Relaxed structures: Ni3O8

In Ni3O8, every Ni atom was replaced by Pd or Pt. Each began in the structure of Ni3O8, and the atoms and the lattice relaxed within its symmetry.

Ni3O8 (R-3), spin-polarized, relaxed in PBEsol (VASP):
{"group": "R-3", "cell": {"a": 6.564, "c": 7.923}, "sites": [["Ni", "9d", 0, 0.5, 0.5], ["O", "6c", 0, 0, 0.0943], ["O", "18f", 0.0489, 0.2838, 0.3592]]}

Pd3O8 (R-3), relaxed in PBEsol (VASP):
{"group": "R-3", "cell": {"a": 6.699, "c": 9.246}, "sites": [["O", "6c", 0, 0, 0.1267], ["O", "18f", 0.0498, 0.4355, 0.0204], ["Pd", "9d", 0, 0.5, 0.5]]}

Pt3O8 (R-3), relaxed in PBEsol (VASP):
{"group": "R-3", "cell": {"a": 7.009, "c": 8.179}, "sites": [["O", "6c", 0, 0, 0.1522], ["O", "18f", 0.01, 0.7383, 0.625], ["Pt", "9d", 0, 0.5, 0.5]]}

Pd3O8 (R-3), held on the lattice of Ni3O8, relaxed in r2SCAN (VASP):
{"group": "R-3", "cell": {"a": 6.613, "c": 7.954}, "sites": [["O", "6c", 0, 0, 0.1391], ["O", "18f", 0.0553, 0.2727, 0.3692], ["Pd", "9d", 0, 0.5, 0.5]]}

Pd3O8 (R-3), held on the lattice of Ni3O8, relaxed in PBEsol (VASP):
{"group": "R-3", "cell": {"a": 6.564, "c": 7.923}, "sites": [["O", "6c", 0, 0, 0.1369], ["O", "18f", 0.0549, 0.2714, 0.3695], ["Pd", "9d", 0, 0.5, 0.5]]}
